Relaxed structures: HfNi5

In HfNi5, one Ni atom in 20 (16-fold site) was replaced by Pd, Pt or Au. All runs used one cell of 24 atoms, in which the atoms and the lattice relaxed.

Pd substituting for Ni (16-fold site) in HfNi5 (F-43m), 1 in 20, relaxed in PBEsol (VASP):
{"group": "P-43m", "cell": {"a": 6.602}, "sites": [["Hf", "4e", 0.2517, 0.2517, 0.2517], ["Ni", "3c", 0, 0.5, 0.5], ["Ni", "4e", 0.3744, 0.3744, 0.6256], ["Ni", "12i", 0.1272, 0.1272, 0.6232], ["Pd", "1a", 0, 0, 0]]}

Pt substituting for Ni (16-fold site) in HfNi5 (F-43m), 1 in 20, relaxed in PBEsol (VASP):
{"group": "P-43m", "cell": {"a": 6.604}, "sites": [["Hf", "4e", 0.2512, 0.2512, 0.2512], ["Ni", "3c", 0, 0.5, 0.5], ["Ni", "4e", 0.3746, 0.3746, 0.6254], ["Ni", "12i", 0.1274, 0.1274, 0.6234], ["Pt", "1a", 0, 0, 0]]}

Au substituting for Ni (16-fold site) in HfNi5 (F-43m), 1 in 20, relaxed in PBEsol (VASP):
{"group": "P-43m", "cell": {"a": 6.615}, "sites": [["Au", "1a", 0, 0, 0], ["Hf", "4e", 0.2541, 0.2541, 0.2541], ["Ni", "3c", 0, 0.5, 0.5], ["Ni", "4e", 0.3745, 0.3745, 0.6255], ["Ni", "12i", 0.1276, 0.1276, 0.6224]]}
